Relaxed structures: WMoN2

Biaxial strain was applied to WMoN2 in the (0001) plane. Positive strain is tensile. The atoms and the rest of the lattice relaxed, so that the only stress is the imposed one.

WMoN2 (P3m1), -1.5% biaxial strain in the (0001) plane, relaxed in PBEsol (VASP):
{"group": "P3m1", "cell": {"a": 2.862, "c": 6.387}, "sites": [["Mo", "1b", "1/3", "2/3", 0.3445], ["N", "1b", "1/3", "2/3", 0.0327], ["N", "1c", "2/3", "1/3", 0.5313], ["W", "1c", "2/3", "1/3", 0.8415]]}

WMoN2 (P3m1), -3% biaxial strain in the (0001) plane, relaxed in PBEsol (VASP):
{"group": "P3m1", "cell": {"a": 2.818, "c": 6.452}, "sites": [["Mo", "1b", "1/3", "2/3", 0.3432], ["N", "1b", "1/3", "2/3", 0.0338], ["N", "1c", "2/3", "1/3", 0.5325], ["W", "1c", "2/3", "1/3", 0.8405]]}

WMoN2 (P3m1), -4.5% biaxial strain in the (0001) plane, relaxed in PBEsol (VASP):
{"group": "P3m1", "cell": {"a": 2.775, "c": 6.52}, "sites": [["Mo", "1b", "1/3", "2/3", 0.3421], ["N", "1b", "1/3", "2/3", 0.0348], ["N", "1c", "2/3", "1/3", 0.5335], ["W", "1c", "2/3", "1/3", 0.8396]]}

WMoN2 (P3m1), -4.5% biaxial strain in the (0001) plane, other dimensions held, relaxed in PBEsol (VASP):
{"group": "P3m1", "cell": {"a": 2.775, "c": 6.322}, "sites": [["Mo", "1b", "1/3", "2/3", 0.3424], ["N", "1b", "1/3", "2/3", 0.035], ["N", "1c", "2/3", "1/3", 0.5325], ["W", "1c", "2/3", "1/3", 0.84]]}
